Relaxed structures: TaVFe4

One point defect at a time was put into TaVFe4: Ta-on-V antisite; Ta vacancy. The perfect cell has 24 atoms. Its lattice was held, and the atoms relaxed.

TaVFe4 (F-43m), spin-polarized, relaxed in r2SCAN+rVV10:
{"group": "F-43m", "cell": {"a": 6.754}, "sites": [["Fe", "16e", 0.1245, 0.1245, 0.6245], ["Ta", "4a", 0, 0, 0], ["V", "4c", 0.25, 0.25, 0.25]]}

A neutral Ta-on-V antisite in TaVFe4 (F-43m), 24-atom cell, spin-polarized, relaxed in r2SCAN:
{"group": "P-43m", "cell": {"a": 6.778}, "sites": [["Fe", "4e", 0.3742, 0.3742, 0.3742], ["Fe", "12i", 0.1251, 0.1251, 0.3746], ["Ta", "1a", 0, 0, 0], ["Ta", "4e", 0.2565, 0.2565, 0.7435], ["V", "3c", 0, 0.5, 0.5]]}

A neutral Ta-on-V antisite in TaVFe4 (F-43m), 24-atom cell, spin-polarized, relaxed in PBEsol (doubtful):
{"group": "P-43m", "cell": {"a": 6.579}, "sites": [["Fe", "4e", 0.3746, 0.3746, 0.3746], ["Fe", "12i", 0.1262, 0.1262, 0.3771], ["Ta", "1a", 0, 0, 0], ["Ta", "4e", 0.2543, 0.2543, 0.7457], ["V", "3c", 0, 0.5, 0.5]]}

A neutral Ta-on-V antisite in TaVFe4 (F-43m), 24-atom cell, spin-polarized, relaxed in r2SCAN+rVV10:
{"group": "P-43m", "cell": {"a": 6.754}, "sites": [["Fe", "4e", 0.3742, 0.3742, 0.3742], ["Fe", "12i", 0.1252, 0.1252, 0.3747], ["Ta", "1a", 0, 0, 0], ["Ta", "4e", 0.2564, 0.2564, 0.7436], ["V", "3c", 0, 0.5, 0.5]]}

A neutral Ta vacancy in TaVFe4 (F-43m), 24-atom cell, spin-polarized, relaxed in r2SCAN (doubtful):
{"group": "P-43m", "cell": {"a": 6.778}, "sites": [["Fe", "4e", 0.3745, 0.3745, 0.6255], ["Fe", "12i", 0.1244, 0.1244, 0.625], ["Ta", "3c", 0, 0.5, 0.5], ["V", "4e", 0.2354, 0.2354, 0.2354]]}

A neutral Ta vacancy in TaVFe4 (F-43m), 24-atom cell, spin-polarized, relaxed in PBEsol (doubtful):
{"group": "P-43m", "cell": {"a": 6.579}, "sites": [["Fe", "4e", 0.376, 0.376, 0.624], ["Fe", "12i", 0.1243, 0.1243, 0.6269], ["Ta", "3c", 0, 0.5, 0.5], ["V", "4e", 0.23, 0.23, 0.23]]}

A neutral Ta vacancy in TaVFe4 (F-43m), 24-atom cell, spin-polarized, relaxed in r2SCAN+rVV10 (doubtful):
{"group": "P-43m", "cell": {"a": 6.754}, "sites": [["Fe", "4e", 0.3744, 0.3744, 0.6256], ["Fe", "12i", 0.1243, 0.1243, 0.6253], ["Ta", "3c", 0, 0.5, 0.5], ["V", "4e", 0.2353, 0.2353, 0.2353]]}
